Crystal record: Y2Ir6Al3B (P-6m2)

Y2Ir6Al3B was built from YIr3B2 (C2/m) by replacing 75% of the B by Al in an ordered pattern.

We optimised the atoms and lattice with plane-wave r2SCAN in our DFT code, keeping the symmetry. For comparison we relaxed it with PBEsol (our DFT code) and the machine-learned potential PET-OMat-S.

Computing times, on virtual CPUs of a shared AMD EPYC server
Method | k-points | One run
r2SCAN (our DFT code) | 7×7×5 | 78 s on 1 CPU
PBEsol (our DFT code) | 7×7×5 | 50 s on 1 CPU
rSCAN (VASP) | 7×7×5 | not given
PET-OMat-S | n/a | 1.4 s on 1 CPU
One run is the wall time to compute the 12-atom cell from scratch, at fixed geometry with those k-points, plus any analysis of its bands, orbitals and charges, which differs between methods.

A machine-learned potential finds that this structure, once disturbed, distorts and gains at least 13 meV per atom. The density of states is a broadened average over interpolated bands, and can be 20% or more from the value at the Fermi level itself.

data_Y2Ir6Al3B
_symmetry_space_group_name_H-M 'P-6m2'
_symmetry_Int_Tables_number 187
_cell_length_a 5.562
_cell_length_b 5.562
_cell_length_c 7.204
_cell_angle_alpha 90
_cell_angle_beta 90
_cell_angle_gamma 120
loop_
_atom_site_label
_atom_site_fract_x
_atom_site_fract_y
_atom_site_fract_z
Al1 0.6667 0.3333 0
Al2 0.6667 0.3333 0.5
B1 0.3333 0.6667 0
Al3 0.3333 0.6667 0.5
Y1 0 0 0
Y2 0 0 0.5
Ir1 0.0109 0.5054 0.2323

At 0 K, r2SCAN finds a vibration that is very soft or unstable.

Method | Formation energy (eV/atom) | Volume per atom (Å³) | Density of states within 0.4 eV of E_F (states/eV per atom)
r2SCAN | −0.808 | 16.08 | 0.45
PBEsol | −0.692 | 15.90 | 0.50
PET-OMat-S | −0.722 | 16.34 | n/a

It has no band gap in r2SCAN.